Relaxed structures: HfFe2

A uniaxial stress strained HfFe2 along [0001]. Positive strain is tensile. The atoms and the rest of the lattice relaxed, so that the only stress is the imposed one.

HfFe2 (P63/mmc), spin-polarized, relaxed in PBE (VASP):
{"group": "P6_3/mmc", "cell": {"a": 4.939, "c": 8.021}, "sites": [["Fe", "2a", 0, 0, 0], ["Fe", "6h", 0.1683, 0.3365, 0.75], ["Hf", "4f", "1/3", "2/3", 0.062]]}

HfFe2 (P63/mmc), +0.75% uniaxial strain along [0001], spin-polarized, relaxed in PBE (VASP):
{"group": "P6_3/mmc", "cell": {"a": 4.929, "c": 8.081}, "sites": [["Fe", "2a", 0, 0, 0], ["Fe", "6h", 0.1682, 0.3365, 0.75], ["Hf", "4f", "1/3", "2/3", 0.0625]]}

HfFe2 (P63/mmc), +1.5% uniaxial strain along [0001], spin-polarized, relaxed in PBE (VASP):
{"group": "P6_3/mmc", "cell": {"a": 4.92, "c": 8.141}, "sites": [["Fe", "2a", 0, 0, 0], ["Fe", "6h", 0.1682, 0.3364, 0.75], ["Hf", "4f", "1/3", "2/3", 0.0629]]}

HfFe2 (P63/mmc), +2.25% uniaxial strain along [0001], spin-polarized, relaxed in PBE (VASP):
{"group": "P6_3/mmc", "cell": {"a": 4.911, "c": 8.202}, "sites": [["Fe", "2a", 0, 0, 0], ["Fe", "6h", 0.1682, 0.3363, 0.75], ["Hf", "4f", "1/3", "2/3", 0.0634]]}

HfFe2 (P63/mmc), +2.25% uniaxial strain along [0001], other dimensions held, spin-polarized, relaxed in PBE (VASP):
{"group": "P6_3/mmc", "cell": {"a": 4.939, "c": 8.202}, "sites": [["Fe", "2a", 0, 0, 0], ["Fe", "6h", 0.1682, 0.3363, 0.75], ["Hf", "4f", "1/3", "2/3", 0.0631]]}
